Monoclinic In4Ga2SbAs5 from first principles

This crystal was modelled from In4Ga2PAs5 (C2; itself made from In2GaAs3 by substitution) by replacing P by Sb.

Method
Structure relaxed by PBEsol in the program VASP. Relaxed separately: the machine-learned potential PET-OMat-S.

Computing times, on virtual CPUs of a shared server
Method | k-points | One run
PBEsol (VASP) | 5×5×5 | not given
r2SCAN (GPAW) | 5×5×5 | 16 min on 8 CPUs
PET-OMat-S | n/a | under 1 s on 1 CPU
One run is the wall time to compute the 12-atom cell from scratch, at fixed geometry with those k-points, plus any analysis of its bands, orbitals and charges, which differs between methods.

Structure
data_In4Ga2SbAs5
_symmetry_space_group_name_H-M 'C2'
_symmetry_Int_Tables_number 5
_cell_length_a 6.013
_cell_length_b 18.138
_cell_length_c 6.014
_cell_angle_alpha 90
_cell_angle_beta 90.2
_cell_angle_gamma 90
loop_
_atom_site_label
_atom_site_fract_x
_atom_site_fract_y
_atom_site_fract_z
Sb1 0 0.6748 0
Ga1 0.2407 0.2535 0.2613
As1 0 0.9998 0
As2 0 0.3262 0
As3 0 0.4968 0.5
As4 0 0.8284 0.5
As5 0 0.1752 0.5
In1 0.2418 0.0831 0.7382
In2 0.2495 0.9128 0.2435

Ga has 3 As at 2.49 to 2.51 and 1 Sb at 2.64 Å.

Stability
At 0 K, PET-OMat-S finds no imaginary vibration in a supercell of 24 atoms.

Properties
Formation energy (eV/atom): PBEsol gives −0.185, PET-OMat-S gives −0.219
Volume per atom (Å³): PBEsol gives 27.33, PET-OMat-S gives 28.71
Bulk modulus (GPa): PET-OMat-S gives 49

It has no band gap in PBEsol. The tight-binding model GFN1-xTB has no result, as it failed a test of convergence.